Relaxed structures: Ga3NPAs

In Ga3NPAs, every Ga atom was replaced by Al or In. Each began in the structure of Ga3NPAs, and the atoms and the lattice relaxed within its symmetry.

Ga3NPAs (P3m1), relaxed in LDA (SIESTA):
{"group": "P3m1", "cell": {"a": 3.677, "c": 9.085}, "sites": [["As", "1b", "1/3", "2/3", 0.2594], ["Ga", "1a", 0, 0, 0.3724], ["Ga", "1b", "1/3", "2/3", 0.9928], ["Ga", "1c", "2/3", "1/3", 0.6407], ["N", "1a", 0, 0, 0.5854], ["P", "1c", "2/3", "1/3", 0.8994]]}

Al3NPAs (P3m1), relaxed in LDA (SIESTA):
{"group": "P3m1", "cell": {"a": 3.638, "c": 9.072}, "sites": [["Al", "1a", 0, 0, 0.377], ["Al", "1b", "1/3", "2/3", 0.9945], ["Al", "1c", "2/3", "1/3", 0.6373], ["As", "1b", "1/3", "2/3", 0.2615], ["N", "1a", 0, 0, 0.5844], ["P", "1c", "2/3", "1/3", 0.8953]]}

In3NPAs (P3m1), relaxed in LDA (SIESTA):
{"group": "P3m1", "cell": {"a": 3.971, "c": 9.89}, "sites": [["As", "1b", "1/3", "2/3", 0.2572], ["In", "1a", 0, 0, 0.3708], ["In", "1b", "1/3", "2/3", 0.9941], ["In", "1c", "2/3", "1/3", 0.6412], ["N", "1a", 0, 0, 0.5882], ["P", "1c", "2/3", "1/3", 0.8985]]}

Al3NPAs (P3m1), held on the lattice of Ga3NPAs, relaxed in PBEsol (VASP):
{"group": "P3m1", "cell": {"a": 3.687, "c": 9.125}, "sites": [["Al", "1a", 0, 0, 0.3771], ["Al", "1b", "1/3", "2/3", 0.9937], ["Al", "1c", "2/3", "1/3", 0.6371], ["As", "1b", "1/3", "2/3", 0.2618], ["N", "1a", 0, 0, 0.5844], ["P", "1c", "2/3", "1/3", 0.8959]]}

Al3NPAs (P3m1), held on the lattice of Ga3NPAs, relaxed in LDA (SIESTA):
{"group": "P3m1", "cell": {"a": 3.677, "c": 9.085}, "sites": [["Al", "1a", 0, 0, 0.3762], ["Al", "1b", "1/3", "2/3", 0.994], ["Al", "1c", "2/3", "1/3", 0.6374], ["As", "1b", "1/3", "2/3", 0.2622], ["N", "1a", 0, 0, 0.5839], ["P", "1c", "2/3", "1/3", 0.8963]]}
